HfZr2NbO8 (Amm2)

HfZr2NbO8 was modelled from HfZr2TiO8 (Amm2; itself made from ZrO2 by substitution) by replacing Ti by Nb.

The DFT code relaxed the cell in r2SCAN, with the DFT code's soft PAW datasets, plane waves to 500 eV, Gaussian smearing of 0.1 eV. A copy was also relaxed with PBE and the machine-learned potential SevenNet-l3i5.

Computing times, on virtual CPUs of a shared Intel Xeon (Granite Rapids) server
Method | k-points | Work | Runs | Total CPU time
r2SCAN | 10×6×6 | 4 cells of 12 atoms, relaxed | 28 | 62 min
PBE | 10×6×6 | 4 cells of 12 atoms, relaxed | 24 | 35 min
r2SCAN (second run) | 10×6×6 | 4 cells of 12 atoms, fixed geometry | 14 | 15 min
SevenNet-l3i5 | n/a | 4 cells of 12 atoms, relaxed, some with phonons and elastic constants | 145 | 2.1 min
This crystal was computed as one of a series. A total includes any relaxation, mostly from another method's geometry, and further runs for band edges, spin states, other properties or references, whose cells and meshes can differ.

A review of the runs doubts the band gap, as a missing or small moment may come from starting with too little spin, or none.

Property | r2SCAN | PBE | SevenNet-l3i5
Formation energy (eV/atom) | −3.420 | −3.101 | −3.073
Volume per atom (Å³) | 11.08 | 11.33 | 11.50
Bulk modulus (GPa) | n/a | n/a | 162

It has no band gap in r2SCAN, and the states at the Fermi level are mainly Nb d.

At 0 K, SevenNet-l3i5 finds it unstable, with imaginary vibration in a supercell of 24 atoms (down to 81i cm⁻¹).

The crystal is orthorhombic (Amm2). Its primitive cell in fractional coordinates:
a, b, c = 3.585, 6.298, 6.298 Å; α, β, γ = 69.26°, 90°, 90°
O 0 0.0981 0.0981
O 0 0.8481 0.8481
O 0.5 0.1566 0.6496
O 0.5 0.3987 0.9022
O 0 0.5923 0.5923
O 0 0.3508 0.3508
O 0.5 0.6496 0.1566
O 0.5 0.9022 0.3987
Nb 0.5 0.5023 0.5023
Zr 0 0.4974 0.0037
Zr 0 0.0037 0.4974
Hf 0.5 0.0001 0.0001